Computed properties of Pt2CuIn (I4/mmm)

Pt2CuIn was modelled from Pt2CuZn (I4/mmm) by replacing Zn by In.

Structure relaxed by r2SCAN in our DFT code. Relaxed separately: PBEsol (our DFT code).

Computing times, on virtual CPUs of a shared AMD EPYC server
Method | k-points | One run
r2SCAN (our DFT code) | 13×13×13 | 48 s on 1 CPU
PBEsol (our DFT code) | 13×13×13 | 27 s on 1 CPU
OFR2 (VASP) | 13×13×13 | not given
r2SCAN+SOC (our DFT code) | 13×13×13 | 80 s on 2 CPUs
HSE06 (our DFT code) | 11×11×11 | 51 s on 8 CPUs
HSE12s (our DFT code) | 11×11×11 | 61 s on 8 CPUs
One run is the wall time to compute the 4-atom cell from scratch, at fixed geometry with those k-points, plus any analysis of its bands, orbitals and charges, which differs between methods.

The plasma energy is the unscreened one, from the bands' slopes on the Fermi surface, which was sampled on a fine grid of its own, and not on the k-mesh. It is not the plasmon's energy, which is shifted by transitions between bands. Among metals that have been measured, Drude fits to optical data mostly come within 10% of such values for simple and noble metals. They are up to about 40% lower for transition metals and their compounds, and lower still for strongly correlated ones. The mean over directions is a root mean square. Spin-orbit coupling can matter with Pt: in tests on metals with 5d elements, it lowered the plasma energy by 5% typically and 17% at most. The resistivity is only the part that phonons cause in a perfect, ordered crystal, by the Boltzmann equation with harmonic phonons and no thermal expansion. In tests, half of 74 compounds measured 1.1 to 2 times r2SCAN's value, or 1.2 to 2.1 times PBEsol's, in part from their defects. A quarter measured more, carbides often several times as much, and a few about a third less than was computed. Spin-orbit coupling is left out, and can matter with Pt: in tests with Ta, W, Re, Ir and Pt, leaving it out put the resistivity 4 to 36% low. The mean over directions is the inverse of the mean conductivity, and is near a polycrystal's value.

The crystal is tetragonal (I4/mmm). Its primitive cell in extended XYZ format, in Å:
4
Lattice="-2.0324 2.0324 3.7312 2.0324 -2.0324 3.7312 2.0324 2.0324 -3.7312" pbc="T T T"
Cu 0 0 0
In 0 0 3.731
Pt 0 2.032 1.866
Pt 2.032 0 1.866

At 0 K, r2SCAN finds no imaginary vibration in a supercell of 500 atoms.

Property | r2SCAN | PBEsol
Formation energy (eV/atom) | −0.439 | −0.373
Volume per atom (Å³) | 15.41 | 15.16
Resistivity from phonons at 300 K (mean over directions), in μΩ cm | 3.64 | 3.60
Drude plasma energy (mean over directions), in eV | 7.09 | 6.96

It has no band gap in r2SCAN. It has none in HSE06 or HSE12s either.